Relaxed structures: KO3Br

In KO3Br, every Br atom was replaced by Cl or Nb. Each began in the structure of KO3Br, and the atoms and the lattice relaxed within its symmetry.

KO3Br (R3m), relaxed in revPBE (SIESTA) (doubtful: it relaxed to a cell whose proportions differ from the given one's by over 8%):
{"group": "R3m", "cell": {"a": 6.163, "c": 9.455}, "sites": [["Br", "3a", 0, 0, 0.4987], ["K", "3a", 0, 0, 0.0069], ["O", "9b", 0.1853, 0.3705, 0.2365]]}

KO3Cl (R3m), relaxed in PBEsol (VASP):
{"group": "R3m", "cell": {"a": 5.715, "c": 8.609}, "sites": [["Cl", "3a", 0, 0, 0.5052], ["K", "3a", 0, 0, 0.9949], ["O", "9b", 0.1929, 0.3858, 0.2383]]}

KO3Cl (R3m), relaxed in revPBE (SIESTA) (doubtful: it relaxed to a cell whose proportions differ from the given one's by over 8%):
{"group": "R3m", "cell": {"a": 5.863, "c": 10.01}, "sites": [["Cl", "3a", 0, 0, 0.5088], ["K", "3a", 0, 0, 0.0099], ["O", "9b", 0.1921, 0.3843, 0.2321]]}

KO3Cl (R3m), held on the lattice of KO3Br, relaxed in PBEsol (VASP):
{"group": "R3m", "cell": {"a": 5.927, "c": 8.209}, "sites": [["Cl", "3a", 0, 0, 0.5036], ["K", "3a", 0, 0, 0.9911], ["O", "9b", 0.1979, 0.3958, 0.2401]]}

KO3Cl (R3m), held on the lattice of KO3Br, relaxed in revPBE (SIESTA) (doubtful: it relaxed to a cell whose proportions differ from the given one's by over 8%):
{"group": "R3m", "cell": {"a": 6.165, "c": 9.456}, "sites": [["Cl", "3a", 0, 0, 0.506], ["K", "3a", 0, 0, 0.0106], ["O", "9b", 0.1988, 0.3977, 0.2328]]}
